Computed properties of CdHgZn5Se7 (R3m)

This crystal was modelled from CdHgZn5Te7 (R3m; itself made from ZnTe by substitution) by replacing Te by Se.

Method
The geometry is from r2SCAN (500 eV cutoff) under symmetry constraints. Values from the hybrid HSE06 and PBEsol follow a separate relaxation.

Computing times, on virtual CPUs of a shared Intel Xeon server
Method | k-points | One run
r2SCAN | 7×7×7 | 3.4 min on 8 CPUs
PBEsol | 7×7×7 | 4.7 min on 4 CPUs
r2SCAN+D4 | 7×7×7 | 2.3 min on 4 CPUs
CAM-B3LYP | 4×4×4 | 3.9 min on 12 CPUs
HSE06 | 4×4×4 | 3 min on 8 CPUs
One run is the wall time to compute the 14-atom cell from scratch, at fixed geometry with those k-points, plus any analysis of its bands, orbitals and charges, which differs between methods. Semilocal runs correct the energies, forces and stresses of CAM-B3LYP and HSE06 for a coarse k-mesh, and a single run's time leaves them out.

Spin-orbit coupling is left out of the properties listed below, though the crystal holds Hg. The HSE06 k-mesh is coarse, which can put its gap about 0.1 eV off.

Structure
The crystal is trigonal (R3m). Its primitive cell in POSCAR format:
CdHgZn5Se7
1.0
4.0906 0 0
-2.0453 -3.5426 0
0 2.3617 -23.632
Zn Cd Se Hg
5 1 7 1
Direct
0.357 0.7141 0.0711
0.0693 0.1386 0.208
0.5014 0.0027 0.5041
0.2135 0.427 0.6404
0.6449 0.2898 0.9347
0.9284 0.8568 0.7852
0.0347 0.0694 0.1041
0.7468 0.4937 0.2405
0.4669 0.9339 0.4008
0.1789 0.3578 0.5367
0.8912 0.7824 0.6736
0.6105 0.2209 0.8314
0.3225 0.6449 0.9674
0.784 0.568 0.352

Properties
Property | r2SCAN | HSE06 | PBEsol
Band gap (eV) | 0.77 | 1.25 | 0.27
Formation energy (eV/atom) | −0.726 | −0.758 | −0.567
Volume per atom (Å³) | 24.46 | 24.81 | 24.00
Harmonic-mean electron mass (m_e) | 0.096 | 0.111 | n/a
Harmonic-mean hole mass (m_e) | 0.34 | 0.37 | n/a

In r2SCAN the gap is direct; the valence edge is mainly Se p; the conduction edge is mainly Zn s and Se s. CAM-B3LYP typically makes a semiconductor's gap 2.5 eV too wide. The hybrid CAM-B3LYP in a DFT program disagrees on the band gap, giving 3.66 eV.

Stability
At 0 K, r2SCAN finds no imaginary vibration at the zone centre.